Crystal record: Sn2GeSeS2 (Cm)

This crystal was derived from Sn2GeSe3 (P3m1) by replacing 66.7% of the Se by S in an ordered pattern.

Our DFT code relaxed the cell in PBEsol, with our DFT code's soft PAW datasets, plane waves to 420 eV, Gaussian smearing of 0.02 eV. A copy was also relaxed with the machine-learned potential PET-MAD-S 1.6.

Computing times, on virtual CPUs of a shared AMD EPYC server
Method | k-points | One run
PBEsol (our DFT code) | 6×6×6 | 2.5 min on 1 CPU
HSE06 (VASP) | 4×4×4 | not given
PET-MAD-S 1.6 | n/a | under 1 s on 1 CPU
One run is the wall time to compute the 12-atom cell from scratch, at fixed geometry with those k-points, plus any analysis of its bands, orbitals and charges, which differs between methods.

The formation energy's elemental references include the S8 molecule.

Monoclinic, Cm (No. 8), with a = 20.933 Å, b = 4.008 Å, c = 7.038 Å, β = 109.4°
Ge 2a (0.6602, 0, 0.964), 2a (0.1525, 0, 0.471)
S 2a (0.7323, 0, 0.747), 2a (0.5812, 0, 0.270), 2a (0.9037, 0, 0.248), 2a (0.4110, 0, 0.761)
Se 2a (0.2351, 0, 0.243), 2a (0.0794, 0, 0.752)
Sn 2a (0.9923, 0, 0.991), 2a (0.4906, 0, 0.476), 2a (0.3189, 0, 0.973), 2a (0.8235, 0, 0.485)

Property | Method and value
Formation energy (eV/atom) | PBEsol gives −0.386, PET-MAD-S 1.6 gives −0.337
Volume per atom (Å³) | PBEsol gives 23.20, PET-MAD-S 1.6 gives 25.28

Local-orbital BLYP in the program SIESTA has no result, as its relaxation didn't settle in 14 steps. r2SCAN in our DFT code has no result, as its relaxation didn't settle in 14 steps.

The polar vibrations of monochalcogenides of Ge, Sn or Pb are sensitive to the pseudopotential, the basis and, with a narrow gap or none, the k-mesh. Under one functional, two programs can differ on them by tens of cm⁻¹, and even on whether the cell is stable, so a difference between methods needn't come from the functional. At 0 K, PBEsol finds it unstable against strain.